Computed properties of HfZr2TaTe8 (P2/m)

HfZr2TaTe8 was modelled from HfZr2TaSe8 (P2/m; itself made from HfSe2 by substitution) by replacing Se by Te.

Method
Structure relaxed by PBE+D3(BJ) in the program VASP. Also run on that structure: r2SCAN (VASP).

Computing times, on virtual CPUs of a shared server
Method | k-points | One run
PBE+D3(BJ) (VASP) | 5×8×3 | 3.8 min on 4 CPUs
r2SCAN (VASP) | 5×8×3 | 3.9 min on 12 CPUs
One run is the wall time to compute the 12-atom cell from scratch, at fixed geometry with those k-points, plus any analysis of its bands, orbitals and charges, which differs between methods.

The density of states is a broadened average over interpolated bands, and can be 20% or more from the value at the Fermi level itself.

Structure
The crystal is monoclinic (P2/m). Its primitive cell in JSON:
{"lattice_angstrom": [[-0.0058, 0.0, -6.6104], [0.0, 3.8055, 0.0], [13.1143, 0.0, 0.0026]], "species": ["Te", "Te", "Te", "Te", "Te", "Te", "Te", "Te", "Zr", "Zr", "Hf", "Ta"], "fractional": [[0.1667, 0.5, 0.3589], [0.3279, 0.0, 0.1373], [0.1612, 0.5, 0.8642], [0.3328, 0.0, 0.6415], [0.6672, 0.0, 0.3585], [0.8388, 0.5, 0.1358], [0.6721, 0.0, 0.8627], [0.8333, 0.5, 0.6411], [0.0, 0.0, 0.5], [0.5, 0.5, 0.5], [0.5, 0.5, 0.0], [0.0, 0.0, 0.0]]}

Properties
Method | Formation energy (eV/atom) | Volume per atom (Å³) | Density of states within 0.4 eV of E_F (states/eV per atom)
PBE+D3(BJ) | −0.713 | 27.49 | 0.43
r2SCAN | n/a | n/a | 0.37

It has no band gap in PBE+D3(BJ), and the states at the Fermi level are mainly Te p, Zr d and Ta d. Local-orbital optB88-vdW in the program SIESTA disagrees on the volume per atom, giving 30.45 Å³.